Relaxed structures: SnO

In SnO, one Sn atom in 16 was replaced by B, Y or Lu. All runs used one cell of 32 atoms, in which the atoms and the lattice relaxed.

B substituting for Sn in SnO (P4/nmm), 1 in 16, relaxed in r2SCAN+D3(BJ):
32
Lattice="7.487 0 4.7616 -0.0088 7.6366 4.7754 -0.0088 -7.6366 4.7754" pbc="T T T"
Sn 0.052 -1.945 3.635
Sn 0.052 1.945 3.635
Sn 3.675 -1.928 3.65
Sn 3.675 1.927 3.65
O 7.014 0 4.6
O 3.566 -3.932 4.829
O 5.477 -2.06 4.815
O 3.706 0 4.758
O 5.477 2.059 4.815
O 3.566 3.932 4.829
O 0.131 -3.97 4.861
O 1.844 -1.904 4.927
O 1.844 1.904 4.927
O 0.131 3.969 4.861
Sn 5.63 -3.829 5.98
Sn 1.845 0 6.021
Sn 5.497 0 5.965
Sn 5.63 3.829 5.98
Sn 1.85 -3.711 6.117
Sn 1.85 3.71 6.117
Sn 3.822 -2.04 8.322
Sn 3.822 2.04 8.322
Sn 7.421 -5.817 8.445
Sn 7.421 5.816 8.445
O 3.839 0 9.402
O 5.674 -2.005 9.531
O 1.894 -1.263 9.47
B 2.421 0 9.533
O 7.475 0 9.505
O 1.894 1.263 9.47
O 5.674 2.004 9.531
Sn 5.676 0 10.712

B substituting for Sn in SnO (P4/nmm), 1 in 16, relaxed in rVV10:
32
Lattice="7.6746 0 4.9056 -0.0091 7.8493 4.9199 -0.0091 -7.8493 4.9199" pbc="T T T"
Sn 0.06 -1.995 3.758
Sn 3.768 -1.982 3.777
Sn 0.06 1.995 3.758
Sn 3.768 1.981 3.777
O 7.165 0 4.723
O -0.002 0 4.868
O 3.787 0 4.886
O 0.135 -4.095 5.014
O 3.656 -4.054 4.979
O 5.604 -2.118 4.973
O 5.604 2.117 4.973
O 0.135 4.094 5.014
O 3.656 4.054 4.979
O 1.892 -1.968 5.088
O 1.892 1.968 5.088
Sn 5.626 0 6.122
Sn 1.892 0 6.184
Sn 1.898 -3.83 6.271
Sn 1.898 3.829 6.271
Sn 3.92 -2.096 8.602
Sn 3.92 2.095 8.602
Sn 7.607 -5.983 8.718
Sn 7.607 5.982 8.718
O 3.917 0 9.688
O 5.825 -2.054 9.82
O 1.945 -1.271 9.754
B 2.483 0 9.816
O 1.945 1.271 9.754
O 5.825 2.054 9.82
Sn 5.821 0 11.009
Sn 5.769 -3.915 11.066
Sn 5.769 3.914 11.066

B substituting for Sn in SnO (P4/nmm), 1 in 16, relaxed in HSE06+D3(BJ):
32
Lattice="7.4453 0 4.6622 -0.0068 7.5619 4.6726 -0.0068 -7.5619 4.6726" pbc="T T T"
Sn 0.053 -1.919 3.524
Sn 3.663 -1.909 3.537
Sn 0.053 1.919 3.524
Sn 3.663 1.908 3.537
O 6.982 0 4.515
O 3.55 -3.895 4.721
O 5.451 -2.044 4.704
O 3.697 0 4.652
O 5.451 2.043 4.704
O 3.55 3.895 4.721
O 0.13 -3.922 4.75
O 1.84 -1.882 4.802
O 1.84 1.882 4.802
O 0.13 3.922 4.75
Sn 5.597 -3.798 5.868
Sn 1.844 0 5.908
Sn 5.467 0 5.862
Sn 5.597 3.798 5.868
Sn 1.84 -3.678 5.997
Sn 1.84 3.677 5.997
Sn 3.799 -2.004 8.13
Sn 3.799 2.004 8.13
Sn 7.385 -5.757 8.252
Sn 7.385 5.757 8.252
O 3.806 0 9.231
O 5.642 -1.978 9.323
O 1.874 -1.26 9.309
O 7.438 0 9.305
O 1.874 1.26 9.309
O 5.642 1.977 9.323
B 2.396 0 9.37
Sn 5.655 0 10.516

Y substituting for Sn in SnO (P4/nmm), 1 in 16, relaxed in r2SCAN+D3(BJ):
{"group": "I4mm", "cell": {"a": 10.717, "c": 9.383}, "sites": [["O", "8c", 0.1244, 0.1244, 0.3674], ["O", "8c", 0.1277, 0.1277, 0.8754], ["O", "16e", 0.1231, 0.3736, 0.3787], ["Sn", "2a", 0, 0, 0.241], ["Sn", "4b", 0, 0.5, 0.2555], ["Sn", "8c", 0.2496, 0.2496, 0.2507], ["Sn", "8d", 0, 0.2458, 0.4943], ["Sn", "8d", 0, 0.252, 0.001], ["Y", "2a", 0, 0, 0.763]]}

Y substituting for Sn in SnO (P4/nmm), 1 in 16, relaxed in rVV10:
{"group": "I4mm", "cell": {"a": 11.006, "c": 9.679}, "sites": [["O", "8c", 0.1244, 0.1244, 0.3699], ["O", "8c", 0.1269, 0.1269, 0.8734], ["O", "16e", 0.1233, 0.3737, 0.3778], ["Sn", "2a", 0, 0, 0.2462], ["Sn", "4b", 0, 0.5, 0.2563], ["Sn", "8c", 0.2491, 0.2491, 0.2529], ["Sn", "8d", 0, 0.2464, 0.4938], ["Sn", "8d", 0, 0.2528, 0.9976], ["Y", "2a", 0, 0, 0.769]]}

Y substituting for Sn in SnO (P4/nmm), 1 in 16, relaxed in HSE06+D3(BJ):
{"group": "I4mm", "cell": {"a": 10.623, "c": 9.208}, "sites": [["O", "8c", 0.1245, 0.1245, 0.3668], ["O", "8c", 0.1279, 0.1279, 0.8759], ["O", "16e", 0.1229, 0.3737, 0.3789], ["Sn", "2a", 0, 0, 0.2382], ["Sn", "4b", 0, 0.5, 0.2535], ["Sn", "8c", 0.2498, 0.2498, 0.2484], ["Sn", "8d", 0, 0.2458, 0.4958], ["Sn", "8d", 0, 0.252, 0.0035], ["Y", "2a", 0, 0, 0.7616]]}

Lu substituting for Sn in SnO (P4/nmm), 1 in 16, relaxed in r2SCAN+D3(BJ):
{"group": "I4mm", "cell": {"a": 10.697, "c": 9.371}, "sites": [["Lu", "2a", 0, 0, 0.7672], ["O", "8c", 0.1245, 0.1245, 0.3666], ["O", "8c", 0.1264, 0.1264, 0.8744], ["O", "16e", 0.1234, 0.3734, 0.379], ["Sn", "2a", 0, 0, 0.2401], ["Sn", "4b", 0, 0.5, 0.2557], ["Sn", "8c", 0.2499, 0.2499, 0.7503], ["Sn", "8d", 0, 0.2444, 0.4949], ["Sn", "8d", 0, 0.2519, 0.0011]]}

Lu substituting for Sn in SnO (P4/nmm), 1 in 16, relaxed in rVV10:
{"group": "I4mm", "cell": {"a": 10.996, "c": 9.682}, "sites": [["Lu", "2a", 0, 0, 0.7728], ["O", "8c", 0.1246, 0.1246, 0.3703], ["O", "8c", 0.1258, 0.1258, 0.8726], ["O", "16e", 0.1237, 0.3738, 0.3773], ["Sn", "2a", 0, 0, 0.2473], ["Sn", "4b", 0, 0.5, 0.2562], ["Sn", "8c", 0.2494, 0.2494, 0.2529], ["Sn", "8d", 0, 0.2457, 0.4945], ["Sn", "8d", 0, 0.2527, 0.9969]]}

Lu substituting for Sn in SnO (P4/nmm), 1 in 16, relaxed in HSE06+D3(BJ):
{"group": "I4mm", "cell": {"a": 10.605, "c": 9.201}, "sites": [["Lu", "2a", 0, 0, 0.7647], ["O", "8c", 0.1245, 0.1245, 0.366], ["O", "8c", 0.1269, 0.1269, 0.8752], ["O", "16e", 0.1232, 0.3735, 0.3792], ["Sn", "2a", 0, 0, 0.2373], ["Sn", "4b", 0, 0.5, 0.2538], ["Sn", "8c", 0.2497, 0.2497, 0.7481], ["Sn", "8d", 0, 0.2445, 0.4963], ["Sn", "8d", 0, 0.2519, 0.0037]]}
